Relaxed structures: Ga3AlN2Sb2

In Ga3AlN2Sb2, every Ga atom was replaced by B or In. Each began in the structure of Ga3AlN2Sb2, and the atoms and the lattice relaxed within its symmetry.

Ga3AlN2Sb2 (Pmm2), unstable to distortion according to a learned potential, relaxed in PBEsol (VASP):
{"group": "Pmm2", "cell": {"a": 3.176, "b": 4.031, "c": 11.546}, "sites": [["Al", "1a", 0, 0, 0.0445], ["Ga", "1a", 0, 0, 0.5365], ["Ga", "1d", 0.5, 0.5, 0.1854], ["Ga", "1d", 0.5, 0.5, 0.6886], ["N", "1c", 0.5, 0, 0.1308], ["N", "1c", 0.5, 0, 0.633], ["Sb", "1b", 0, 0.5, 0.3896], ["Sb", "1b", 0, 0.5, 0.8916]]}

In3AlN2Sb2 (Pmm2), held on the lattice of Ga3AlN2Sb2, relaxed in PBEsol (VASP):
{"group": "Pmm2", "cell": {"a": 3.179, "b": 4.031, "c": 11.534}, "sites": [["Al", "1a", 0, 0, 0.0381], ["In", "1a", 0, 0, 0.5289], ["In", "1d", 0.5, 0.5, 0.1809], ["In", "1d", 0.5, 0.5, 0.7032], ["N", "1c", 0.5, 0, 0.1187], ["N", "1c", 0.5, 0, 0.6463], ["Sb", "1b", 0, 0.5, 0.3802], ["Sb", "1b", 0, 0.5, 0.9036]]}
